Relaxed structures: MoSiC2

One point defect at a time was put into MoSiC2: C vacancy; Mo vacancy; Si-on-Mo antisite. The perfect cell has 32 atoms. Its lattice was held, and the atoms relaxed.

MoSiC2 (P-4m2), relaxed in r2SCAN (VASP):
{"group": "P-4m2", "cell": {"a": 3.131, "c": 4.794}, "sites": [["C", "2g", 0, 0.5, 0.7265], ["Mo", "1b", 0.5, 0.5, 0], ["Si", "1d", 0, 0, 0.5]]}

A neutral C vacancy in MoSiC2 (P-4m2), 32-atom cell, relaxed in r2SCAN (VASP):
{"group": "Fmm2", "cell": {"a": 12.525, "b": 12.525, "c": 9.589}, "sites": [["C", "4a", 0, 0, 0.0084], ["C", "8b", 0.25, 0.25, 0.0119], ["C", "8c", 0, 0.2438, 0.511], ["C", "8d", 0.2423, 0, 0.0083], ["C", "16e", 0.1215, 0.1234, 0.7346], ["C", "16e", 0.1262, 0.125, 0.2406], ["Mo", "8c", 0, 0.097, 0.381], ["Mo", "8c", 0, 0.1312, 0.8832], ["Mo", "16e", 0.2472, 0.1252, 0.8759], ["Si", "8d", 0.1209, 0, 0.1297], ["Si", "8d", 0.126, 0, 0.6127], ["Si", "16e", 0.1237, 0.2498, 0.6251]]}

A neutral C vacancy in MoSiC2 (P-4m2), 32-atom cell, relaxed in PBEsol (GPAW):
{"group": "Fmm2", "cell": {"a": 12.48, "b": 12.48, "c": 9.545}, "sites": [["C", "4a", 0, 0, 0.0066], ["C", "8b", 0.25, 0.25, 0.0112], ["C", "8c", 0, 0.242, 0.5092], ["C", "8d", 0.243, 0, 0.007], ["C", "16e", 0.121, 0.1225, 0.7363], ["C", "16e", 0.1249, 0.1252, 0.2426], ["Mo", "8c", 0, 0.0994, 0.3823], ["Mo", "8c", 0, 0.1312, 0.8825], ["Mo", "16e", 0.2474, 0.1254, 0.8751], ["Si", "8d", 0.1214, 0, 0.1293], ["Si", "8d", 0.1237, 0, 0.611], ["Si", "16e", 0.1239, 0.2497, 0.6255]]}

A neutral Mo vacancy in MoSiC2 (P-4m2), 32-atom cell, relaxed in r2SCAN (VASP):
{"group": "I-42m", "cell": {"a": 8.856, "c": 9.589}, "sites": [["C", "8i", 0.125, 0.125, 0.6348], ["C", "8i", 0.1356, 0.1356, 0.1453], ["C", "16j", 0.1219, 0.3747, 0.8647], ["Mo", "2b", 0, 0, 0.5], ["Mo", "4c", 0, 0.5, 0], ["Mo", "8i", 0.2409, 0.2409, 0.0038], ["Si", "16j", 0.0008, 0.25, 0.2506]]}

A neutral Mo vacancy in MoSiC2 (P-4m2), 32-atom cell, relaxed in PBEsol (GPAW):
{"group": "I-42m", "cell": {"a": 8.824, "c": 9.545}, "sites": [["C", "8i", 0.1242, 0.1242, 0.6351], ["C", "8i", 0.1365, 0.1365, 0.1417], ["C", "16j", 0.123, 0.3752, 0.8658], ["Mo", "2b", 0, 0, 0.5], ["Mo", "4c", 0, 0.5, 0], ["Mo", "8i", 0.2446, 0.2446, 0.003], ["Si", "16j", 0.001, 0.2498, 0.2493]]}

A neutral Si-on-Mo antisite in MoSiC2 (P-4m2), 32-atom cell, relaxed in r2SCAN (VASP):
{"group": "I-42m", "cell": {"a": 8.856, "c": 9.589}, "sites": [["C", "8i", 0.1202, 0.1202, 0.1251], ["C", "8i", 0.1235, 0.1235, 0.6414], ["C", "16j", 0.1236, 0.3707, 0.3615], ["Mo", "2b", 0, 0, 0.5], ["Mo", "4c", 0, 0.5, 0], ["Mo", "8i", 0.2449, 0.2449, 0.5009], ["Si", "2a", 0, 0, 0], ["Si", "16j", 0.0014, 0.2482, 0.2444]]}
